Relaxed structures: Li2ZrWO6

Biaxial strain was applied to Li2ZrWO6 in the (0001) plane. Positive strain is tensile. The atoms and the rest of the lattice relaxed, so that the only stress is the imposed one.

Li2ZrWO6 (R3), -0.5% biaxial strain in the (0001) plane, relaxed in PBEsol (Quantum ESPRESSO):
{"group": "R3", "cell": {"a": 5.14, "c": 13.915}, "sites": [["Li", "3a", 0, 0, 0.2868], ["Li", "3a", 0, 0, 0.7817], ["O", "9b", 0.0046, 0.63, 0.2319], ["O", "9b", 0.0469, 0.3624, 0.0712], ["W", "3a", 0, 0, 0.497], ["Zr", "3a", 0, 0, 0.0015]]}

Li2ZrWO6 (R3), -1% biaxial strain in the (0001) plane, relaxed in PBEsol (Quantum ESPRESSO):
{"group": "R3", "cell": {"a": 5.114, "c": 13.961}, "sites": [["Li", "3a", 0, 0, 0.287], ["Li", "3a", 0, 0, 0.7829], ["O", "9b", 0.004, 0.6314, 0.2316], ["O", "9b", 0.0452, 0.3625, 0.0711], ["W", "3a", 0, 0, 0.4968], ["Zr", "3a", 0, 0, 0.0014]]}

Li2ZrWO6 (R3), -1.5% biaxial strain in the (0001) plane, relaxed in PBEsol (Quantum ESPRESSO):
{"group": "R3", "cell": {"a": 5.089, "c": 14.008}, "sites": [["Li", "3a", 0, 0, 0.2159], ["Li", "3a", 0, 0, 0.7128], ["O", "9b", 0.0143, 0.3041, 0.5956], ["O", "9b", 0.0373, 0.7005, 0.102], ["W", "3a", 0, 0, 0.5034], ["Zr", "3a", 0, 0, 0.9987]]}

Li2ZrWO6 (R3), -1.5% biaxial strain in the (0001) plane, other dimensions held, relaxed in PBEsol (Quantum ESPRESSO):
{"group": "R3", "cell": {"a": 5.089, "c": 13.871}, "sites": [["Li", "3a", 0, 0, 0.2163], ["Li", "3a", 0, 0, 0.7128], ["O", "9b", 0.0123, 0.303, 0.5959], ["O", "9b", 0.036, 0.6995, 0.1017], ["W", "3a", 0, 0, 0.5033], ["Zr", "3a", 0, 0, 0.9985]]}
